Relaxed structures: RbAu

Biaxial strain was applied to RbAu in the (001) plane. Positive strain is tensile. The atoms and the rest of the lattice relaxed, so that the only stress is the imposed one.

RbAu (Pm-3m), +0.75% biaxial strain in the (001) plane, relaxed in PBE (VASP):
{"group": "P4/mmm", "cell": {"a": 4.227, "c": 4.176}, "sites": [["Au", "1d", 0.5, 0.5, 0.5], ["Rb", "1a", 0, 0, 0]]}

RbAu (Pm-3m), +1.5% biaxial strain in the (001) plane, relaxed in PBE (VASP):
{"group": "P4/mmm", "cell": {"a": 4.258, "c": 4.156}, "sites": [["Au", "1d", 0.5, 0.5, 0.5], ["Rb", "1a", 0, 0, 0]]}

RbAu (Pm-3m), +2.25% biaxial strain in the (001) plane, relaxed in PBE (VASP):
{"group": "P4/mmm", "cell": {"a": 4.289, "c": 4.137}, "sites": [["Au", "1d", 0.5, 0.5, 0.5], ["Rb", "1a", 0, 0, 0]]}

RbAu (Pm-3m), +2.25% biaxial strain in the (001) plane, other dimensions held, relaxed in PBE (VASP):
{"group": "P4/mmm", "cell": {"a": 4.289, "c": 4.195}, "sites": [["Au", "1d", 0.5, 0.5, 0.5], ["Rb", "1a", 0, 0, 0]]}
